Relaxed structures: Cd7ZnS5Se3

One point defect at a time was put into Cd7ZnS5Se3: S-on-Se antisite (site 3 of 3); Cd vacancy (site 3 of 7); Cd interstitial. The perfect cell has 48 atoms. Its lattice was held, and the atoms relaxed.

Cd7ZnS5Se3 (P3m1), relaxed in r2SCAN:
{"group": "P3m1", "cell": {"a": 4.176, "c": 27.448}, "sites": [["Cd", "1a", 0, 0, 0.1263], ["Cd", "1a", 0, 0, 0.3824], ["Cd", "1a", 0, 0, 0.8697], ["Cd", "1b", "1/3", "2/3", 0.2597], ["Cd", "1b", "1/3", "2/3", 0.5056], ["Cd", "1b", "1/3", "2/3", 0.7468], ["Cd", "1b", "1/3", "2/3", 0.9927], ["S", "1a", 0, 0, 0.4752], ["S", "1a", 0, 0, 0.9624], ["S", "1b", "1/3", "2/3", 0.3521], ["S", "1b", "1/3", "2/3", 0.5987], ["S", "1b", "1/3", "2/3", 0.8393], ["Se", "1a", 0, 0, 0.2226], ["Se", "1a", 0, 0, 0.7102], ["Se", "1b", "1/3", "2/3", 0.0893], ["Zn", "1a", 0, 0, 0.6208]]}

Cd7ZnS5Se3 (P3m1), relaxed in PBEsol:
{"group": "P3m1", "cell": {"a": 4.139, "c": 27.216}, "sites": [["Cd", "1a", 0, 0, 0.1303], ["Cd", "1a", 0, 0, 0.6176], ["Cd", "1a", 0, 0, 0.8736], ["Cd", "1b", "1/3", "2/3", 0.0074], ["Cd", "1b", "1/3", "2/3", 0.2529], ["Cd", "1b", "1/3", "2/3", 0.4944], ["Cd", "1b", "1/3", "2/3", 0.7402], ["S", "1a", 0, 0, 0.0376], ["S", "1a", 0, 0, 0.5249], ["S", "1b", "1/3", "2/3", 0.1605], ["S", "1b", "1/3", "2/3", 0.4014], ["S", "1b", "1/3", "2/3", 0.6478], ["Se", "1a", 0, 0, 0.2898], ["Se", "1a", 0, 0, 0.7774], ["Se", "1b", "1/3", "2/3", 0.9107], ["Zn", "1a", 0, 0, 0.3796]]}

Cd7ZnS5Se3 (P3m1), relaxed in r2SCAN+rVV10:
{"group": "P3m1", "cell": {"a": 4.153, "c": 27.344}, "sites": [["Cd", "1a", 0, 0, 0.1303], ["Cd", "1a", 0, 0, 0.6175], ["Cd", "1a", 0, 0, 0.8736], ["Cd", "1b", "1/3", "2/3", 0.0072], ["Cd", "1b", "1/3", "2/3", 0.2531], ["Cd", "1b", "1/3", "2/3", 0.4942], ["Cd", "1b", "1/3", "2/3", 0.7402], ["S", "1a", 0, 0, 0.0377], ["S", "1a", 0, 0, 0.5248], ["S", "1b", "1/3", "2/3", 0.1607], ["S", "1b", "1/3", "2/3", 0.4013], ["S", "1b", "1/3", "2/3", 0.6479], ["Se", "1a", 0, 0, 0.29], ["Se", "1a", 0, 0, 0.7775], ["Se", "1b", "1/3", "2/3", 0.9108], ["Zn", "1a", 0, 0, 0.3794]]}

A neutral S-on-Se antisite (site 3 of 3) in Cd7ZnS5Se3 (P3m1), 48-atom cell, relaxed in r2SCAN:
{"group": "P31m", "cell": {"a": 7.234, "c": 27.448}, "sites": [["Cd", "1a", 0, 0, 0.1258], ["Cd", "1a", 0, 0, 0.3829], ["Cd", "1a", 0, 0, 0.8699], ["Cd", "2b", "1/3", "2/3", 0.1262], ["Cd", "2b", "1/3", "2/3", 0.3833], ["Cd", "2b", "1/3", "2/3", 0.8678], ["Cd", "3c", 0, 0.6653, 0.992], ["Cd", "3c", 0, 0.6669, 0.2599], ["Cd", "3c", 0, 0.6675, 0.5068], ["Cd", "3c", 0, 0.6775, 0.7451], ["S", "1a", 0, 0, 0.4757], ["S", "1a", 0, 0, 0.7097], ["S", "1a", 0, 0, 0.9624], ["S", "2b", "1/3", "2/3", 0.4762], ["S", "2b", "1/3", "2/3", 0.9609], ["S", "3c", 0, 0.6664, 0.3525], ["S", "3c", 0, 0.6679, 0.6], ["S", "3c", 0, 0.6689, 0.8379], ["Se", "1a", 0, 0, 0.2224], ["Se", "2b", "1/3", "2/3", 0.2227], ["Se", "2b", "1/3", "2/3", 0.7111], ["Se", "3c", 0, 0.6662, 0.0888], ["Zn", "1a", 0, 0, 0.624], ["Zn", "2b", "1/3", "2/3", 0.6217]]}

A neutral S-on-Se antisite (site 3 of 3) in Cd7ZnS5Se3 (P3m1), 48-atom cell, relaxed in PBEsol:
{"group": "P31m", "cell": {"a": 7.169, "c": 27.216}, "sites": [["Cd", "1a", 0, 0, 0.1259], ["Cd", "1a", 0, 0, 0.3829], ["Cd", "1a", 0, 0, 0.87], ["Cd", "2b", "1/3", "2/3", 0.1263], ["Cd", "2b", "1/3", "2/3", 0.3833], ["Cd", "2b", "1/3", "2/3", 0.8678], ["Cd", "3c", 0, 0.6652, 0.992], ["Cd", "3c", 0, 0.6669, 0.2601], ["Cd", "3c", 0, 0.6675, 0.5067], ["Cd", "3c", 0, 0.6777, 0.7453], ["S", "1a", 0, 0, 0.4757], ["S", "1a", 0, 0, 0.7098], ["S", "1a", 0, 0, 0.9625], ["S", "2b", "1/3", "2/3", 0.4762], ["S", "2b", "1/3", "2/3", 0.9609], ["S", "3c", 0, 0.6664, 0.3526], ["S", "3c", 0, 0.6679, 0.5999], ["S", "3c", 0, 0.6689, 0.838], ["Se", "1a", 0, 0, 0.2224], ["Se", "2b", "1/3", "2/3", 0.2227], ["Se", "2b", "1/3", "2/3", 0.7111], ["Se", "3c", 0, 0.6662, 0.0888], ["Zn", "1a", 0, 0, 0.6237], ["Zn", "2b", "1/3", "2/3", 0.6214]]}

A neutral S-on-Se antisite (site 3 of 3) in Cd7ZnS5Se3 (P3m1), 48-atom cell, relaxed in r2SCAN+rVV10:
{"group": "P31m", "cell": {"a": 7.194, "c": 27.344}, "sites": [["Cd", "1a", 0, 0, 0.1259], ["Cd", "1a", 0, 0, 0.383], ["Cd", "1a", 0, 0, 0.8701], ["Cd", "2b", "1/3", "2/3", 0.1264], ["Cd", "2b", "1/3", "2/3", 0.3834], ["Cd", "2b", "1/3", "2/3", 0.8678], ["Cd", "3c", 0, 0.665, 0.9921], ["Cd", "3c", 0, 0.667, 0.26], ["Cd", "3c", 0, 0.6675, 0.507], ["Cd", "3c", 0, 0.6778, 0.7452], ["S", "1a", 0, 0, 0.4757], ["S", "1a", 0, 0, 0.7094], ["S", "1a", 0, 0, 0.9625], ["S", "2b", "1/3", "2/3", 0.4762], ["S", "2b", "1/3", "2/3", 0.9608], ["S", "3c", 0, 0.6664, 0.3525], ["S", "3c", 0, 0.6678, 0.6001], ["S", "3c", 0, 0.6691, 0.8378], ["Se", "1a", 0, 0, 0.2223], ["Se", "2b", "1/3", "2/3", 0.2226], ["Se", "2b", "1/3", "2/3", 0.7109], ["Se", "3c", 0, 0.6661, 0.0887], ["Zn", "1a", 0, 0, 0.6238], ["Zn", "2b", "1/3", "2/3", 0.6216]]}

A neutral Cd vacancy (site 3 of 7) in Cd7ZnS5Se3 (P3m1), 48-atom cell, spin-polarized, relaxed in r2SCAN:
{"group": "P31m", "cell": {"a": 7.234, "c": 27.448}, "sites": [["Cd", "1a", 0, 0, 0.1278], ["Cd", "1a", 0, 0, 0.8693], ["Cd", "2b", "1/3", "2/3", 0.1287], ["Cd", "2b", "1/3", "2/3", 0.3814], ["Cd", "2b", "1/3", "2/3", 0.8693], ["Cd", "3c", 0, 0.6665, 0.7457], ["Cd", "3c", 0, 0.6665, 0.9932], ["Cd", "3c", 0, 0.6685, 0.2652], ["Cd", "3c", 0, 0.6741, 0.5022], ["S", "1a", 0, 0, 0.472], ["S", "1a", 0, 0, 0.9624], ["S", "2b", "1/3", "2/3", 0.4752], ["S", "2b", "1/3", "2/3", 0.9624], ["S", "3c", 0, 0.6666, 0.8386], ["S", "3c", 0, 0.6669, 0.5971], ["S", "3c", 0, 0.6726, 0.355], ["Se", "1a", 0, 0, 0.2236], ["Se", "1a", 0, 0, 0.7089], ["Se", "2b", "1/3", "2/3", 0.2246], ["Se", "2b", "1/3", "2/3", 0.7086], ["Se", "3c", 0, 0.6659, 0.0902], ["Zn", "1a", 0, 0, 0.618], ["Zn", "2b", "1/3", "2/3", 0.6177]]}

A neutral Cd vacancy (site 3 of 7) in Cd7ZnS5Se3 (P3m1), 48-atom cell, spin-polarized, relaxed in PBEsol:
{"group": "P31m", "cell": {"a": 7.169, "c": 27.216}, "sites": [["Cd", "1a", 0, 0, 0.1286], ["Cd", "1a", 0, 0, 0.8694], ["Cd", "2b", "1/3", "2/3", 0.1294], ["Cd", "2b", "1/3", "2/3", 0.3808], ["Cd", "2b", "1/3", "2/3", 0.8694], ["Cd", "3c", 0, 0.6664, 0.7458], ["Cd", "3c", 0, 0.6666, 0.9934], ["Cd", "3c", 0, 0.668, 0.2661], ["Cd", "3c", 0, 0.6768, 0.5015], ["S", "1a", 0, 0, 0.4693], ["S", "1a", 0, 0, 0.9626], ["S", "2b", "1/3", "2/3", 0.475], ["S", "2b", "1/3", "2/3", 0.9625], ["S", "3c", 0, 0.6666, 0.8386], ["S", "3c", 0, 0.6672, 0.5965], ["S", "3c", 0, 0.6761, 0.3559], ["Se", "1a", 0, 0, 0.2243], ["Se", "1a", 0, 0, 0.7086], ["Se", "2b", "1/3", "2/3", 0.2252], ["Se", "2b", "1/3", "2/3", 0.7082], ["Se", "3c", 0, 0.6661, 0.0904], ["Zn", "1a", 0, 0, 0.6173], ["Zn", "2b", "1/3", "2/3", 0.6168]]}

A neutral Cd vacancy (site 3 of 7) in Cd7ZnS5Se3 (P3m1), 48-atom cell, spin-polarized, relaxed in r2SCAN+rVV10:
{"group": "P31m", "cell": {"a": 7.194, "c": 27.344}, "sites": [["Cd", "1a", 0, 0, 0.128], ["Cd", "1a", 0, 0, 0.8694], ["Cd", "2b", "1/3", "2/3", 0.1299], ["Cd", "2b", "1/3", "2/3", 0.3811], ["Cd", "2b", "1/3", "2/3", 0.8694], ["Cd", "3c", 0, 0.6661, 0.7455], ["Cd", "3c", 0, 0.6663, 0.9936], ["Cd", "3c", 0, 0.67, 0.2664], ["Cd", "3c", 0, 0.6765, 0.5014], ["S", "1a", 0, 0, 0.469], ["S", "1a", 0, 0, 0.9626], ["S", "2b", "1/3", "2/3", 0.4751], ["S", "2b", "1/3", "2/3", 0.9624], ["S", "3c", 0, 0.6666, 0.8383], ["S", "3c", 0, 0.6676, 0.5964], ["S", "3c", 0, 0.6791, 0.3563], ["Se", "1a", 0, 0, 0.2236], ["Se", "1a", 0, 0, 0.7084], ["Se", "2b", "1/3", "2/3", 0.2257], ["Se", "2b", "1/3", "2/3", 0.7077], ["Se", "3c", 0, 0.665, 0.0905], ["Zn", "1a", 0, 0, 0.6175], ["Zn", "2b", "1/3", "2/3", 0.6167]]}

A neutral Cd interstitial in Cd7ZnS5Se3 (P3m1), 48-atom cell, relaxed in r2SCAN:
{"group": "P31m", "cell": {"a": 7.234, "c": 27.448}, "sites": [["Cd", "1a", 0, 0, 0.1756], ["Cd", "3c", 0, 0.3225, 0.2642], ["Cd", "3c", 0, 0.3329, 0.5062], ["Cd", "3c", 0, 0.3335, 0.7437], ["Cd", "3c", 0, 0.3379, 0.9854], ["Cd", "3c", 0, 0.665, 0.3849], ["Cd", "3c", 0, 0.6676, 0.8645], ["Cd", "3c", 0, 0.669, 0.1194], ["S", "3c", 0, 0.3311, 0.3557], ["S", "3c", 0, 0.3333, 0.5984], ["S", "3c", 0, 0.3341, 0.8355], ["S", "3c", 0, 0.6662, 0.4769], ["S", "3c", 0, 0.6705, 0.9566], ["Se", "3c", 0, 0.3423, 0.0817], ["Se", "3c", 0, 0.6506, 0.2248], ["Se", "3c", 0, 0.6668, 0.7082], ["Zn", "3c", 0, 0.6667, 0.6194]]}

A neutral Cd interstitial in Cd7ZnS5Se3 (P3m1), 48-atom cell, relaxed in PBEsol:
{"group": "P31m", "cell": {"a": 7.169, "c": 27.216}, "sites": [["Cd", "1a", 0, 0, 0.175], ["Cd", "3c", 0, 0.3181, 0.2634], ["Cd", "3c", 0, 0.3329, 0.5058], ["Cd", "3c", 0, 0.3335, 0.7441], ["Cd", "3c", 0, 0.3376, 0.986], ["Cd", "3c", 0, 0.6614, 0.1207], ["Cd", "3c", 0, 0.665, 0.3843], ["Cd", "3c", 0, 0.6674, 0.865], ["S", "3c", 0, 0.3309, 0.355], ["S", "3c", 0, 0.3333, 0.5981], ["S", "3c", 0, 0.334, 0.8359], ["S", "3c", 0, 0.6661, 0.4763], ["S", "3c", 0, 0.6701, 0.9572], ["Se", "3c", 0, 0.3359, 0.0826], ["Se", "3c", 0, 0.6472, 0.2239], ["Se", "3c", 0, 0.6668, 0.7082], ["Zn", "3c", 0, 0.6667, 0.6189]]}

A neutral Cd interstitial in Cd7ZnS5Se3 (P3m1), 48-atom cell, relaxed in r2SCAN+rVV10:
{"group": "P31m", "cell": {"a": 7.194, "c": 27.344}, "sites": [["Cd", "1a", 0, 0, 0.1754], ["Cd", "3c", 0, 0.3196, 0.2639], ["Cd", "3c", 0, 0.3328, 0.5061], ["Cd", "3c", 0, 0.3335, 0.7438], ["Cd", "3c", 0, 0.338, 0.9857], ["Cd", "3c", 0, 0.6646, 0.3847], ["Cd", "3c", 0, 0.6658, 0.1201], ["Cd", "3c", 0, 0.6676, 0.8647], ["S", "3c", 0, 0.3307, 0.3554], ["S", "3c", 0, 0.3333, 0.5984], ["S", "3c", 0, 0.3341, 0.8355], ["S", "3c", 0, 0.666, 0.4766], ["S", "3c", 0, 0.6706, 0.9567], ["Se", "3c", 0, 0.3398, 0.0819], ["Se", "3c", 0, 0.6479, 0.2244], ["Se", "3c", 0, 0.6668, 0.708], ["Zn", "3c", 0, 0.6667, 0.6191]]}
